Magnetic moments of Co2MnNi3O8 (R-3m)

The starting structure is that of Co5SbO8 (R-3m), with the Co on one of its sites replaced by Ni, and Sb replaced by Mn.

Method
VASP relaxed the atoms and the lattice in PBE+U, with PBE PAW potentials (O, Mn_pv, Co, Ni_pv), a 520 eV cutoff, Gaussian smearing of 0.05 eV, U = 3.9 eV on Mn d, U = 3.32 eV on Co d, U = 6.2 eV on Ni d and 5×5×5 k-points along the computed cell's own vectors. r2SCAN was run once at that geometry, with no U, from the same starting spins. The spins are collinear and spin–orbit coupling is left out, so no moment has an orbital part. An atom's moment is the part within a sphere round it, so the atoms' moments needn't add up to the cell's. In a test, such moments on V to Ni lay typically 0.2 to 0.4 μB from measured ordered moments. In a test, a search of spin orders like the one below ended with antiparallel spins for three in four known antiferromagnets, and with parallel ones for seven in eight ferromagnets.

Computing times, on virtual CPUs of a shared server
Method | k-points | Work | Runs | Total CPU time
PBE+U (VASP) | 5×5×5 | 1 cell of 14 atoms, relaxed | 16 | 6.1 h
r2SCAN (VASP) | 5×5×5 | 1 cell of 14 atoms, fixed geometry | 1 | 27 min
A total includes any relaxation, mostly from another method's geometry, and further runs for band edges, spin states, other properties or references, whose cells and meshes can differ.

In a metal, r2SCAN tends to overstate moments. The PBE+U formation energy is against the pure elements, each relaxed by the same method but with no U on Mn, Co or Ni. It includes the fitted corrections of Wang et al. (2021) that the Materials Project uses: −0.687 eV for each O, −1.668 eV for each Mn, −1.638 eV for each Co and −2.541 eV for each Ni. In a test on known compounds, such values lay typically 0.05 eV per atom from measured enthalpies, and over 0.18 in one case of ten. It doesn't show whether the crystal is stable against other compounds.

Structure
The crystal is trigonal, R-3m (No. 166, hexagonal axes), with a = 5.855 Å, c = 14.537 Å. These and the sites are of the conventional cell, and the computed one has 14 atoms.

Element | Site | Position | Spin moment in PBE+U (μB) | Spin moment in r2SCAN (μB)
O | 18h | 0.1543, 0.3086, 0.0799 | −0.12 | −0.06
O | 6c | 0, 0, 0.2399 | −0.22 | −0.13
Mn | 3a | 0, 0, 0 | 3.18 | 3.01
Co | 6c | 0, 0, 0.3689 | −2.83 | −2.76
Ni | 9d | 0, 1/2, 1/2 | 1.64 | 1.40

Results
Net spin moment of the 14-atom cell: PBE+U gives 1.00 μB, r2SCAN gives 1.00 μB
Formation energy: PBE+U gives −1.389 eV/atom
Volume: PBE+U gives 10.28 Å³ per atom

In PBE+U the state given has antiparallel spins that don't cancel, and no gap or one of under 0.1 eV. Its spins started with sizes of 5 μB on Mn, 4 μB on Co and 3 μB on Ni. The crystal was first relaxed from a start with parallel spins, and two other patterns of signs were then tried at that geometry. The lower lay 62 meV per atom of Co, Mn or Ni below the first state, so it was relaxed in its turn and is the one given. The first had parallel spins, with a net moment of 13.00 μB for this cell. An order that wasn't tried may lie lower. The relaxation kept the symmetry of the atoms and their starting spins. Any distortions of under 0.02 Å were then averaged out.